Relaxed structures: Fe3Pt2Ni

In Fe3Pt2Ni at 9 GPa, every Pt atom was replaced by Mn, Co or Pd. Each began in the structure of Fe3Pt2Ni, and the atoms and the lattice relaxed at 9 GPa within its symmetry.

Fe3Mn2Ni (C2/m), at 9 GPa, spin-polarized, relaxed in PBEsol:
{"group": "C2/m", "cell": {"a": 11.674, "b": 2.419, "c": 4.2, "beta": 96.89}, "sites": [["Fe", "2a", 0, 0, 0], ["Fe", "4i", 0.1704, 0, 0.3925], ["Mn", "4i", 0.1702, 0.5, 0.8863], ["Ni", "2d", 0, 0.5, 0.5]]}

Fe3Co2Ni (C2/m), at 9 GPa, spin-polarized, relaxed in PBEsol:
{"group": "C2/m", "cell": {"a": 12.122, "b": 2.428, "c": 4.215, "beta": 96.92}, "sites": [["Co", "4i", 0.1686, 0.5, 0.8871], ["Fe", "2a", 0, 0, 0], ["Fe", "4i", 0.1641, 0, 0.3839], ["Ni", "2d", 0, 0.5, 0.5]]}

Fe3Pd2Ni (C2/m), at 9 GPa, spin-polarized, relaxed in PBEsol:
{"group": "C2/m", "cell": {"a": 12.664, "b": 2.571, "c": 4.445, "beta": 95.91}, "sites": [["Fe", "2a", 0, 0, 0], ["Fe", "4i", 0.1596, 0, 0.3774], ["Ni", "2d", 0, 0.5, 0.5], ["Pd", "4i", 0.1635, 0.5, 0.8743]]}
